Relaxed structures: TiTaCN

One point defect at a time was put into TiTaCN: N vacancy; Ti vacancy; Ta vacancy. The perfect cell has 28 atoms. Its lattice was held, and the atoms relaxed.

A neutral N vacancy in TiTaCN (R3m), 28-atom cell, relaxed in PBE (VASP):
{"group": "R3", "cell": {"a": 8.186, "c": 15.223}, "sites": [["C", "3a", 0, 0, 0.1413], ["C", "9b", 0.0459, 0.2369, 0.8065], ["C", "9b", 0.1433, 0.7149, 0.1414], ["N", "9b", 0.0493, 0.2395, 0.3107], ["N", "9b", 0.1427, 0.7151, 0.644], ["Ta", "3a", 0, 0, 0.8898], ["Ta", "9b", 0.0474, 0.2426, 0.5561], ["Ta", "9b", 0.1435, 0.7149, 0.891], ["Ti", "3a", 0, 0, 0.3959], ["Ti", "9b", 0.0467, 0.2374, 0.0627], ["Ti", "9b", 0.1327, 0.7153, 0.3972]]}

A neutral Ti vacancy in TiTaCN (R3m), 28-atom cell, relaxed in PBE (VASP):
{"group": "R3", "cell": {"a": 8.186, "c": 15.223}, "sites": [["C", "3a", 0, 0, 0.2842], ["C", "9b", 0.0486, 0.2377, 0.951], ["C", "9b", 0.1386, 0.7172, 0.2849], ["N", "3a", 0, 0, 0.7863], ["N", "9b", 0.0517, 0.2492, 0.4511], ["N", "9b", 0.1434, 0.7139, 0.7858], ["Ta", "3a", 0, 0, 0.0327], ["Ta", "9b", 0.0492, 0.2296, 0.6955], ["Ta", "9b", 0.1558, 0.7225, 0.0393], ["Ti", "9b", 0.0517, 0.2429, 0.2078], ["Ti", "9b", 0.1391, 0.7199, 0.5369]]}

A neutral Ta vacancy in TiTaCN (R3m), 28-atom cell, relaxed in PBE (VASP):
{"group": "R3", "cell": {"a": 8.186, "c": 15.223}, "sites": [["C", "3a", 0, 0, 0.9985], ["C", "9b", 0.049, 0.2426, 0.665], ["C", "9b", 0.144, 0.7147, 0.9985], ["N", "3a", 0, 0, 0.5017], ["N", "9b", 0.0459, 0.2373, 0.1676], ["N", "9b", 0.1345, 0.7168, 0.5029], ["Ta", "9b", 0.0542, 0.2495, 0.4162], ["Ta", "9b", 0.1405, 0.7202, 0.7462], ["Ti", "3a", 0, 0, 0.2543], ["Ti", "9b", 0.0561, 0.2329, 0.9132], ["Ti", "9b", 0.1524, 0.7155, 0.2566]]}
